AuInTeSe (Cc)

AuInTeSe was built from CuInSSe (Cc; itself made from CuInSe2 by substitution) by replacing S by Te, then replacing Cu by Au.

How was it computed?
The geometry is from PBE (our DFT code, 420 eV cutoff) under symmetry constraints. Single-point runs followed with the hybrid HSE06 (our DFT code). Values from the machine-learned potential PET-OMat-S and r2SCAN (our DFT code) follow a separate relaxation.

Computing times, on virtual CPUs of a shared Intel Xeon (Granite Rapids) server
Method | k-points | One run
PBE (our DFT code) | 5×5×4 | 3.3 min on 1 CPU
r2SCAN (our DFT code) | 5×5×4 | 3.9 min on 1 CPU
HSE06 (our DFT code) | 3×3×3 | 3.5 min on 2 CPUs
PET-OMat-S | n/a | 1.3 s on 1 CPU
One run is the wall time to compute the 8-atom cell from scratch, at fixed geometry with those k-points, plus any analysis of its bands, orbitals and charges, which differs between methods.

An atom moved by 1.3 Å as the cell relaxed, so its bonds may not be those that it was built with. Spin-orbit coupling is left out of the properties listed below, though the crystal holds Te. In PBE, the conduction edge lies off the points of symmetry and was only roughly located, which at times puts the electron mass 10% or more off. In PBE, the valence edge lies off the points of symmetry and was only roughly located, which at times puts the hole mass 10% or more off.

Where are the atoms?
The crystal is monoclinic, Cc (No. 9), with a = 9.520 Å, b = 9.606 Å, c = 7.267 Å, β = 128.5°. Its sites are Te 4a (0.456, 0.605, 0.208); Au 4a (0.459, 0.254, 0.018); Se 4a (0, 0.580, 0.294); In 4a (0.335, 0.128, 0.479). In has 2 Se at 2.67 to 2.69 and 2 Te at 2.84 to 2.88 Å.

What does the calculation predict?
Property | PBE | HSE06 | PET-OMat-S | r2SCAN
Band gap (eV) | 1.49 | 2.23 | n/a | 1.91
Formation energy (eV/atom) | −0.292 | n/a | −0.302 | −0.373
Volume per atom (Å³) | 32.49 | n/a | 32.65 | 31.12
Bulk modulus (GPa) | 13 | n/a | 14 | n/a
Harmonic-mean electron mass (m_e) | 0.328 | n/a | n/a | 0.326
Harmonic-mean hole mass (m_e) | 0.73 | n/a | n/a | 0.74

In PBE the gap is indirect. Local-orbital PBE+D3 in the program SIESTA has no result, as it relaxes the crystal to another structure.

What is known of its stability?
At 0 K, PBE finds a vibration that is very soft or unstable, though PBE in the program GPAW finds no imaginary vibration at the zone centre.